Trigonal Rb2AuBr from first principles

This crystal was modelled from Rb2AuCl (R-3m) by replacing Cl by Br.

Method
VASP relaxed the cell in HSE06, with PBE PAW potentials (Br, Rb_sv, Au), a 520 eV cutoff, Gaussian smearing of 0.02 eV, 25% exact exchange screened at 0.2 1/Å, and energies, forces and stresses corrected to twice the k-points along each axis by r2SCAN's change. That geometry also served for RPA@r2SCAN (VASP). A copy was also relaxed with r2SCAN (VASP).

Computing times, on virtual CPUs of a shared Intel Xeon server
Method | k-points | One run
HSE06 (VASP) | 4×4×4 | 4.6 min on 6 CPUs
r2SCAN (VASP) | 7×7×7 | 3.5 min on 2 CPUs
r2SCAN+D4 (VASP) | 7×7×7 | 11 min on 1 CPU
DD-RSH-CAM (VASP) | 4×4×4 | 4.6 min on 4 CPUs
RPA@r2SCAN (VASP) | n/a | 93 min on 16 CPUs
One run is the wall time to compute the 4-atom cell from scratch, at fixed geometry with those k-points, plus any analysis of its bands, orbitals and charges, which differs between methods. One run of DD-RSH-CAM (VASP) leaves out the run for its permittivity. Semilocal runs correct the energies, forces and stresses of HSE06 (VASP) for a coarse k-mesh, and a single run's time leaves them out. The RPA's time for a cell covers about twenty starts of its program, on the primitive cell and several k-meshes, which count as one run.

The formation energy's elemental references include the Br2 molecule. The RPA's numerical error is about 5 meV per atom in a crystal with a clear gap and 15 in one without, or at times three times that, so it doesn't resolve smaller differences. The HSE06 k-mesh is coarse, which can put its gap about 0.05 eV off.

Structure
The crystal is trigonal (R-3m). Its primitive cell in POSCAR format:
Rb2AuBr
1.0
2.488 4.3094 0
-2.488 4.3094 0
0 -2.8729 8.2083
Br Rb Au
1 2 1
Direct
0.5 0.5 0.5
0.2476 0.2476 0.7427
0.7524 0.7524 0.2573
0 0 0

Stability
At 0 K, PBEsol in the program VASP finds no imaginary vibration at the zone centre.

Properties
Property | HSE06 | r2SCAN | RPA@r2SCAN
Band gap (eV) | 3.24 | 3.18 | n/a
Formation energy (eV/atom) | −1.065 | −1.170 | −1.183
Volume per atom (Å³) | 44.00 | 41.95 | n/a
Harmonic-mean electron mass (m_e) | n/a | 0.414 | n/a

In HSE06 the gap is indirect; the conduction edge is mainly Au p, Rb s and Br s. Local-orbital LDA in the program SIESTA disagrees on the volume per atom, giving 37.41 Å³. The hybrid DD-RSH-CAM in the program VASP disagrees on the band gap, giving 4.22 eV.